Computed properties of BaSnCO (P3m1)

This crystal was built from PbSnCO (P3m1; itself made from GaN by substitution) by replacing Pb by Ba.

How was it computed?
VASP relaxed the cell in rev-vdW-DF2, with PBE PAW potentials (C, O, Sn_d, Ba_sv_GW), a 520 eV cutoff, Gaussian smearing of 0.02 eV. That geometry also served for r2SCAN (GPAW).

Computing times, on virtual CPUs of a shared server
Method | k-points | One run
rev-vdW-DF2 (VASP) | 10×10×5 | not given
r2SCAN (GPAW) | 10×10×5 | 4.2 min on 2 CPUs
One run is the wall time to compute the 4-atom cell from scratch, at fixed geometry with those k-points, plus any analysis of its bands, orbitals and charges, which differs between methods.

A machine-learned potential finds that this structure, once disturbed, distorts and gains at least 112 meV per atom. The formation energy's elemental references include diamond-cubic C.

Where are the atoms?
The crystal is trigonal (P3m1). Its primitive cell in POSCAR format:
BaSnCO
1.0
3.8058 0 0
-1.9029 3.2959 0
0 0 6.6106
C O Sn Ba
1 1 1 1
Direct
0.6667 0.3333 0.4322
0 0 0.8289
0 0 0.5036
0.6667 0.3333 0.9853

Ba has 1 C at 2.95 and 3 O at 2.43 Å; Sn has 3 C at 2.25 and 1 O at 2.15 Å.

What does the calculation predict?
Property | rev-vdW-DF2 | r2SCAN
Band gap (eV) | 0.00 | 0.24
Formation energy (eV/atom) | −0.719 | n/a
Volume per atom (Å³) | 20.73 | n/a
Highest TO phonon at Γ (cm⁻¹) | 474 | n/a

It has no band gap in rev-vdW-DF2.

What is known of its stability?
At 0 K, rev-vdW-DF2 finds no imaginary vibration at the zone centre.